Relaxed structures: MgCd3HgTe5

Films of MgCd3HgTe5 with (010) faces were cut to different thicknesses. Each has the bulk's composition, and bare surfaces. Indices refer to the conventional cell of the ordered crystal (Cm). The in-plane lattice was held at the bulk's, and all atoms relaxed.

MgCd3HgTe5 (Cm), relaxed in PBEsol (VASP):
{"group": "Cm", "cell": {"a": 23.813, "b": 4.601, "c": 6.473, "beta": 105.77}, "sites": [["Cd", "2a", 0.1005, 0.5, 0.601], ["Cd", "2a", 0.2996, 0.5, 0.7998], ["Cd", "2a", 0.3995, 0, 0.3992], ["Hg", "2a", 0.0004, 0, 0.0006], ["Mg", "2a", 0.2, 0, 0.2022], ["Te", "2a", 0.0001, 0.5, 0.2519], ["Te", "2a", 0.1013, 0, 0.8516], ["Te", "2a", 0.2001, 0.5, 0.4449], ["Te", "2a", 0.2989, 0, 0.0496], ["Te", "2a", 0.3998, 0.5, 0.6493]]}

The (010) surface of MgCd3HgTe5 (Cm), 4.6 Å film, relaxed in r2SCAN (VASP):
20
Lattice="23.1125 0.0003 0 -0.0001 6.532 0 0 0 15.3009" pbc="T T F"
Te 23.103 4.638 6.172
Te 9.271 4.654 6.224
Te 13.873 4.643 6.275
Te 18.469 4.645 6.274
Te 4.623 4.693 6.263
Cd 2.298 3.512 7.279
Cd 6.948 3.531 7.297
Hg 11.551 3.465 7.332
Cd 20.809 3.496 7.287
Mg 16.173 3.55 7.331
Cd 9.253 0.23 8.014
Cd 13.855 0.246 8.022
Hg 23.108 0.199 7.969
Mg 4.617 0.284 7.97
Cd 18.504 0.265 8.004
Te 2.317 1.376 9.026
Te 6.913 1.378 9.027
Te 16.179 1.427 9.037
Te 11.547 1.372 9.129
Te 20.827 1.389 9.076

The (010) surface of MgCd3HgTe5 (Cm), 4.6 Å film, relaxed in PBEsol (VASP):
20
Lattice="22.9159 0.0003 0 -0.0001 6.4732 0 0 0 15.3009" pbc="T T F"
Te -0.002 4.604 6.186
Te 4.584 4.629 6.243
Te 9.182 4.619 6.233
Te 13.748 4.608 6.263
Te 18.321 4.61 6.258
Hg 11.45 3.439 7.322
Cd 2.284 3.475 7.286
Cd 6.884 3.491 7.305
Cd 20.633 3.465 7.282
Mg 16.038 3.519 7.351
Mg 4.58 0.282 7.95
Cd 9.175 0.228 8.019
Cd 13.742 0.238 8.015
Hg 22.908 0.203 7.979
Cd 18.342 0.255 7.996
Te 2.29 1.371 9.038
Te 6.863 1.374 9.043
Te 11.456 1.367 9.114
Te 16.042 1.392 9.058
Te 20.64 1.383 9.068

The (010) surface of MgCd3HgTe5 (Cm), 6.9 Å film, relaxed in r2SCAN (VASP):
30
Lattice="23.1125 0.0003 0 -0.0001 6.532 0 0 0 17.6017" pbc="T T F"
Te 23.098 4.871 6.247
Te 9.251 4.904 6.294
Te 13.914 4.895 6.298
Te 18.461 4.889 6.303
Te 4.611 4.943 6.357
Mg 16.187 3.507 6.935
Cd 2.315 3.522 6.991
Cd 20.773 3.504 6.972
Cd 6.928 3.558 7.001
Hg 11.575 3.56 7.004
Te 2.274 1.391 8.801
Te 6.915 1.408 8.801
Te 11.582 1.396 8.801
Te 20.825 1.391 8.801
Te 16.191 1.486 8.801
Hg 23.098 6.039 8.801
Cd 9.251 6.247 8.801
Cd 13.917 6.237 8.801
Mg 4.596 6.327 8.801
Cd 18.48 6.253 8.801
Cd 2.315 3.522 10.61
Cd 20.773 3.504 10.63
Cd 6.928 3.558 10.6
Hg 11.575 3.56 10.597
Mg 16.187 3.507 10.666
Te 4.611 4.943 11.245
Te 9.251 4.904 11.308
Te 13.914 4.895 11.303
Te 18.461 4.889 11.299
Te 23.098 4.871 11.355

The (010) surface of MgCd3HgTe5 (Cm), 6.9 Å film, relaxed in PBEsol (VASP):
30
Lattice="22.9159 0.0003 0 -0.0001 6.4732 0 0 0 17.6017" pbc="T T F"
Te 22.905 4.839 6.272
Te 4.572 4.89 6.346
Te 9.17 4.871 6.311
Te 13.777 4.867 6.307
Te 18.323 4.858 6.31
Cd 2.292 3.497 7.019
Cd 6.87 3.531 7.03
Hg 11.469 3.521 7.026
Mg 16.049 3.482 6.961
Cd 20.609 3.475 7.002
Te 2.255 1.371 8.801
Te 6.862 1.39 8.801
Te 11.486 1.373 8.801
Te 16.055 1.436 8.801
Te 20.634 1.365 8.801
Hg 22.9 6.032 8.801
Mg 4.562 6.232 8.801
Cd 9.171 6.189 8.801
Cd 13.797 6.163 8.801
Cd 18.32 6.167 8.801
Cd 2.292 3.497 10.582
Cd 6.87 3.531 10.572
Hg 11.469 3.521 10.575
Mg 16.049 3.482 10.64
Cd 20.609 3.475 10.6
Te 22.905 4.839 11.329
Te 4.572 4.89 11.255
Te 9.17 4.871 11.291
Te 13.777 4.867 11.294
Te 18.323 4.858 11.292

The (010) surface of MgCd3HgTe5 (Cm), 9.2 Å film, relaxed in r2SCAN (VASP):
40
Lattice="23.1125 0.0003 0 -0.0001 6.532 0 0 0 19.9026" pbc="T T F"
Te 23.098 4.837 6.186
Te 9.257 4.86 6.196
Te 13.909 4.866 6.25
Te 4.618 4.918 6.262
Te 18.454 4.875 6.278
Cd 2.318 3.599 7.098
Cd 6.933 3.61 7.087
Hg 11.571 3.6 7.104
Mg 16.18 3.598 7.131
Cd 20.778 3.593 7.116
Hg 0 6.352 8.529
Mg 4.617 6.386 8.604
Cd 9.254 6.373 8.559
Cd 13.872 6.375 8.612
Cd 18.482 6.378 8.646
Te 2.332 1.472 8.892
Te 6.91 1.465 8.866
Te 11.558 1.48 8.914
Te 16.176 1.532 8.94
Te 20.806 1.485 8.933
Te 0.001 4.745 10.989
Te 13.888 4.738 11.011
Te 18.466 4.731 11.036
Te 4.62 4.798 10.962
Te 9.25 4.75 10.969
Cd 2.316 3.109 11.291
Cd 6.926 3.112 11.256
Mg 16.173 3.12 11.299
Cd 20.81 3.107 11.344
Hg 11.557 3.086 11.374
Hg 0.015 0.334 12.798
Mg 4.624 0.332 12.772
Cd 9.222 0.327 12.787
Cd 13.874 0.333 12.805
Cd 18.489 0.344 12.815
Te 6.898 1.609 13.624
Te 16.175 1.652 13.641
Te 2.352 1.6 13.653
Te 11.542 1.571 13.717
Te 20.813 1.594 13.707

The (010) surface of MgCd3HgTe5 (Cm), 9.2 Å film, relaxed in PBEsol (VASP):
40
Lattice="22.9159 0.0003 0 -0.0001 6.4732 0 0 0 19.9026" pbc="T T F"
Te 4.578 4.844 6.246
Te 9.17 4.822 6.227
Te 22.908 4.805 6.223
Te 13.778 4.839 6.266
Te 18.314 4.847 6.291
Cd 2.296 3.563 7.133
Cd 6.871 3.572 7.125
Hg 11.47 3.569 7.124
Cd 20.609 3.567 7.148
Mg 16.045 3.597 7.204
Hg 0.002 6.295 8.563
Mg 4.578 6.307 8.584
Cd 9.17 6.313 8.578
Cd 13.748 6.319 8.618
Cd 18.333 6.323 8.646
Te 6.856 1.45 8.895
Te 2.308 1.456 8.917
Te 11.456 1.466 8.921
Te 20.631 1.471 8.945
Te 16.039 1.492 8.969
Te 4.581 4.728 10.934
Te 9.173 4.707 10.957
Te 13.766 4.692 10.986
Te 18.314 4.686 11.008
Te 22.914 4.703 10.982
Cd 2.29 3.082 11.285
Cd 6.875 3.086 11.256
Hg 11.46 3.059 11.339
Mg 16.036 3.071 11.318
Cd 20.628 3.076 11.325
Mg 4.587 0.361 12.699
Hg 0.012 0.332 12.779
Cd 9.151 0.331 12.754
Cd 13.754 0.326 12.77
Cd 18.329 0.336 12.778
Te 2.32 1.602 13.637
Te 6.856 1.61 13.611
Te 11.45 1.569 13.68
Te 16.036 1.608 13.656
Te 20.628 1.586 13.676
